Crystal record: ZnV2O4 (I41/a)

The starting structure is Materials Project mp-18879.

VASP relaxed the atoms and the lattice in PBE+U, with PBE PAW potentials (O, V_pv, Zn), a 520 eV cutoff, Gaussian smearing of 0.05 eV, U = 3.25 eV on V d and 5×5×5 k-points along the computed cell's own vectors. r2SCAN was run once at that geometry, with no U, from the same starting spins. The spins are collinear and spin–orbit coupling is left out, so no moment has an orbital part. An atom's moment is the part within a sphere round it, so the atoms' moments needn't add up to the cell's. In a test, such moments on V to Ni lay typically 0.2 to 0.4 μB from measured ordered moments. In a test, a search of spin orders like the one below ended with antiparallel spins for three in four known antiferromagnets, and with parallel ones for seven in eight ferromagnets.

Computing times, on virtual CPUs of a shared server
Method | k-points | Work | Runs | Total CPU time
PBE+U (VASP) | 5×5×5 | 1 cell of 14 atoms, relaxed | 14 | 7.7 h
r2SCAN (VASP) | 5×5×5 | 1 cell of 14 atoms, fixed geometry | 1 | 66 min
A total includes any relaxation, mostly from another method's geometry, and further runs for band edges, spin states, other properties or references, whose cells and meshes can differ.

The relaxed crystal lies within 0.1 Å of the higher symmetry I41/amd. In a test of crystals so near a higher symmetry, about one in twenty had stopped over 1 meV per atom short of its minimum. The PBE+U formation energy is against the pure elements, each relaxed by the same method but with no U on V. It includes the fitted corrections of Wang et al. (2021) that the Materials Project uses: −0.687 eV for each O and −1.700 eV for each V. In a test on known compounds, such values lay typically 0.05 eV per atom from measured enthalpies, and over 0.18 in one case of ten. It doesn't show whether the crystal is stable against other compounds.

The crystal is tetragonal, I41/a (No. 88, origin choice 1), with a = 6.091 Å, c = 8.485 Å. These and the sites are of the conventional cell, and the computed one has 14 atoms.

Element | Site | Position | Spin moment in PBE+U (μB) | Spin moment in r2SCAN (μB)
O | 16f | 0.2282, 0.0062, 0.6157 | −0.01 | −0.01
V | 8d | 1/4, 0, 0.3750 | 1.90 | 1.85
Zn | 4a | 0, 0, 0 | 0.02 | 0.03

Net spin moment of the 14-atom cell: PBE+U gives 8.00 μB, r2SCAN gives 8.00 μB
Formation energy: PBE+U gives −2.364 eV/atom
Volume: PBE+U gives 11.24 Å³ per atom

In PBE+U the state given has parallel spins, and a gap at the computed k-points. Its spins started with sizes of 3 μB on V. The crystal was first relaxed from a start with parallel spins, and two other patterns of signs were then tried at that geometry. The first state was taken further. The nearest other had antiparallel spins that cancel, and lay 14 meV per atom of V above it. An order that wasn't tried may lie lower. While the symmetry was kept, the lowest of these states had partly filled d levels and no gap. So it was relaxed again with no symmetry, which lets the d orbitals fill otherwise. That lowered it by 98 meV per atom, and gave the structure and values here. The orders weren't compared again. Any distortions of under 0.02 Å were then averaged out. The crystal started in the space group Fd-3m and ended in I41/a. That change may belong to this one state at 0 K, and need not be seen in a sample.

The measured ordered moment of V is 0.65 μB at 2 K (Reehuis et al., 2003; on samples of about this composition whose sites are disordered; it includes the orbital moment), while PBE+U gives 1.90 μB.